Computed properties of Mg6ZnCd3 (Cm)

This crystal was derived from Mg3Zn2 (Immm) by replacing 75% of the Zn by Cd in an ordered pattern.

We optimised the atoms and lattice with plane-wave r2SCAN in our DFT code, keeping the symmetry. For comparison we relaxed it with the machine-learned potential PET-MAD-S 1.6.

Computing times, on virtual CPUs of a shared AMD EPYC server
Method | k-points | One run
r2SCAN (our DFT code) | 6×6×5 | 2 min on 1 CPU
r2SCAN (VASP) | 6×6×5 | not given
SCAN (VASP) | 6×6×5 | not given
HSEsol (our DFT code) | 6×6×5 | 76 s on 8 CPUs
PET-MAD-S 1.6 | n/a | under 1 s on 1 CPU
One run is the wall time to compute the 10-atom cell from scratch, at fixed geometry with those k-points, plus any analysis of its bands, orbitals and charges, which differs between methods.

A machine-learned potential finds that this structure, once disturbed, distorts and gains at least 23 meV per atom. The density of states is a broadened average over interpolated bands, and can be 20% or more from the value at the Fermi level itself.

Property | Method and value
Formation energy (eV/atom) | r2SCAN gives −0.030, PET-MAD-S 1.6 gives −0.046
Volume per atom (Å³) | r2SCAN gives 21.64, PET-MAD-S 1.6 gives 21.57
Density of states within 0.4 eV of E_F (states/eV per atom) | r2SCAN gives 0.30

It has no band gap in r2SCAN. It has none in HSEsol either.

At 0 K, r2SCAN finds it unstable, with imaginary vibration at the zone centre (down to 60i cm⁻¹).

The crystal is monoclinic (Cm). Its primitive cell in JSON:
{"lattice_angstrom": [[-2.3449, 2.8714, -4.0193], [2.3449, -2.8714, -4.0193], [-4.6873, -5.7409, 0.0]], "species": ["Mg", "Mg", "Mg", "Mg", "Mg", "Mg", "Cd", "Cd", "Cd", "Zn"], "fractional": [[0.0014, 0.9986, 0.9938], [0.5045, 0.4955, 0.4994], [0.4396, 0.942, 0.7412], [0.9402, 0.4361, 0.2592], [0.058, 0.5604, 0.7412], [0.5639, 0.0598, 0.2592], [0.6211, 0.3789, 0.8804], [0.1095, 0.8905, 0.3882], [0.3816, 0.6184, 0.1168], [0.8802, 0.1198, 0.6207]]}